Computed properties of GaScO3 (C2/m)

This crystal was derived from GaAlO3 (C2/m; itself made from Ga2O3 by substitution) by replacing Al by Sc.

Method
We optimised the atoms and lattice with plane-wave PBEsol in Quantum ESPRESSO, keeping the symmetry. We then ran r2SCAN (VASP) and optB88-vdW (VASP) on the result. For comparison we relaxed it with the machine-learned potential MACE-MPA-0+D3(BJ).

Computing times, on virtual CPUs of a shared server
Method | k-points | One run
PBEsol (Quantum ESPRESSO) | 9×5×9 | 2.6 min on 8 CPUs
optB88-vdW (VASP) | 9×5×9 | not given
r2SCAN (VASP) | 9×5×9 | not given
MACE-MPA-0+D3(BJ) | n/a | under 1 s on 1 CPU
One run is the wall time to compute the 10-atom cell from scratch, at fixed geometry with those k-points, plus any analysis of its bands, orbitals and charges, which differs between methods.

The cell's proportions changed by 29% as it relaxed. A machine-learned potential finds that this structure, once disturbed, distorts and gains at least 93 meV per atom.

Structure
The crystal is monoclinic (C2/m). Its primitive cell in POSCAR format:
GaScO3
1.0
0 3.0682 0
-1.4659 0 6.5258
5.5208 -1.5341 -0.2398
O Sc Ga
6 2 2
Direct
0.5154 0.7924 0.0308
0.4846 0.2076 0.9692
0.8427 0.4738 0.6853
0.1573 0.5262 0.3147
0.2124 0.1509 0.4248
0.7876 0.8491 0.5752
0.8668 0.1705 0.7336
0.1332 0.8295 0.2664
0.3457 0.6568 0.6913
0.6543 0.3432 0.3087

Sc has 6 O at 1.99 to 2.27 Å; Ga has 6 O at 1.86 to 2.20 Å.

Stability
At 0 K, MACE-MPA-0+D3(BJ) finds it unstable against strain.

Properties
Property | Method and value
Band gap (eV) | PBEsol gives 4.03, r2SCAN gives 4.65, optB88-vdW gives 4.08
Formation energy (eV/atom) | PBEsol gives −2.720, MACE-MPA-0+D3(BJ) gives −2.862
Volume per atom (Å³) | PBEsol gives 10.95, MACE-MPA-0+D3(BJ) gives 11.09
Harmonic-mean electron mass (m_e) | optB88-vdW gives 1.193

In PBEsol the valence edge is mainly O p; the conduction edge is mainly Sc d.